Ti3Nb4N7 (R-3m)

The starting structure is that of NbN (Fm-3m), with 3/7 of the Nb replaced by Ti in one ordered arrangement.

VASP relaxed the cell in r2SCAN, with PBE PAW potentials (N, Ti_sv, Nb_sv), a 520 eV cutoff, Gaussian smearing of 0.1 eV. A copy was also relaxed with PBEsol (VASP) and the machine-learned potential PET-OMat-S.

Computing times, on virtual CPUs of a shared Intel Xeon server
Method | k-points | One run
r2SCAN (VASP) | 11×11×11 | 4.4 min on 16 CPUs
PBEsol (VASP) | 11×11×11 | 3.5 min on 8 CPUs
PET-OMat-S | n/a | under 1 s on 1 CPU
One run is the wall time to compute the 14-atom cell from scratch, at fixed geometry with those k-points, plus any analysis of its bands, orbitals and charges, which differs between methods.

A machine-learned potential finds that this structure, once disturbed, distorts and gains at least 33 meV per atom. The density of states is a broadened average over interpolated bands, and can be 20% or more from the value at the Fermi level itself. The k-mesh alone can make changes of about 3% in the density of states, so its trend here is hardly resolved.

Property | Method and value
Formation energy (eV/atom) | r2SCAN gives −1.503, PBEsol gives −1.527, PET-OMat-S gives −1.280
Volume per atom (Å³) | r2SCAN gives 10.22, PBEsol gives 9.99, PET-OMat-S gives 10.43
Bulk modulus (GPa) | PET-OMat-S gives 275
Density of states within 0.4 eV of E_F (states/eV per atom) | r2SCAN gives 0.44, PBEsol gives 0.44

It has no band gap in r2SCAN, and the states at the Fermi level are mainly Nb d and Ti d.

At 0 K, PET-OMat-S finds it unstable, with imaginary vibration in a supercell of 56 atoms (down to 268i cm⁻¹).

The crystal is trigonal, R-3m (No. 166, hexagonal axes), with a = 3.047 Å, c = 53.407 Å. Its sites are N 6c (0, 0, 0.1439), 6c (0, 0, 0.4323), 6c (0, 0, 0.2842), 3a (0, 0, 0); Ti 3b (0, 0, 1/2), 6c (0, 0, 0.2122); Nb 6c (0, 0, 0.0742), 6c (0, 0, 0.3579).